Relaxed structures: MgPb3O4

One point defect at a time was put into MgPb3O4: O vacancy (4-fold site); O vacancy (2-fold site); Pb vacancy (site 1 of 3). The perfect cell has 32 atoms. Its lattice was held, and the atoms relaxed.

A neutral O vacancy (4-fold site) in MgPb3O4 (P4mm), 32-atom cell, relaxed in rev-vdW-DF2 (VASP):
{"group": "Imm2", "cell": {"a": 8.032, "b": 8.032, "c": 18.572}, "sites": [["Mg", "4c", 0.2485, 0.5, 0.2167], ["Mg", "4c", 0.2494, 0, 0.2137], ["O", "2a", 0, 0, 0.0123], ["O", "2a", 0, 0, 0.2302], ["O", "2a", 0, 0, 0.4994], ["O", "2a", 0, 0, 0.7327], ["O", "2b", 0, 0.5, 0.2359], ["O", "2b", 0, 0.5, 0.5054], ["O", "2b", 0, 0.5, 0.7295], ["O", "8e", 0.2465, 0.2515, 0.0054], ["O", "8e", 0.2492, 0.2497, 0.2318], ["Pb", "4c", 0.2377, 0.5, 0.9412], ["Pb", "4c", 0.2453, 0, 0.9431], ["Pb", "4d", 0, 0.244, 0.5692], ["Pb", "4d", 0, 0.2457, 0.2986], ["Pb", "4d", 0, 0.2517, 0.7962], ["Pb", "4d", 0, 0.2591, 0.0719]]}

A neutral O vacancy (2-fold site) in MgPb3O4 (P4mm), 32-atom cell, relaxed in rev-vdW-DF2 (VASP):
{"group": "Imm2", "cell": {"a": 8.032, "b": 8.032, "c": 18.572}, "sites": [["Mg", "4c", 0.241, 0, 0.7166], ["Mg", "4c", 0.2464, 0, 0.2174], ["O", "2a", 0, 0, 0.0054], ["O", "2a", 0, 0, 0.2358], ["O", "2a", 0, 0, 0.505], ["O", "2a", 0, 0, 0.7356], ["O", "2b", 0, 0.5, 0.0009], ["O", "2b", 0, 0.5, 0.5031], ["O", "2b", 0, 0.5, 0.7335], ["O", "8e", 0.2492, 0.2535, 0.2321], ["O", "8e", 0.2498, 0.2505, 0.504], ["Pb", "4c", 0.2458, 0, 0.4389], ["Pb", "4c", 0.2481, 0, 0.9406], ["Pb", "4d", 0, 0.2513, 0.5693], ["Pb", "4d", 0, 0.2519, 0.7991], ["Pb", "4d", 0, 0.2545, 0.0691], ["Pb", "4d", 0, 0.2584, 0.3007]]}

A neutral Pb vacancy (site 1 of 3) in MgPb3O4 (P4mm), 32-atom cell, relaxed in rev-vdW-DF2 (VASP):
{"group": "I4mm", "cell": {"a": 8.032, "c": 18.572}, "sites": [["Mg", "8c", 0.2472, 0.2472, 0.2124], ["O", "8d", 0, 0.2415, 0.5109], ["O", "8d", 0, 0.2494, 0.2335], ["O", "8d", 0, 0.2508, 0.7292], ["O", "8d", 0, 0.2725, 0.0007], ["Pb", "2a", 0, 0, 0.2986], ["Pb", "2a", 0, 0, 0.5744], ["Pb", "2a", 0, 0, 0.7931], ["Pb", "4b", 0, 0.5, 0.069], ["Pb", "4b", 0, 0.5, 0.2967], ["Pb", "8c", 0.2472, 0.2472, 0.9464]]}
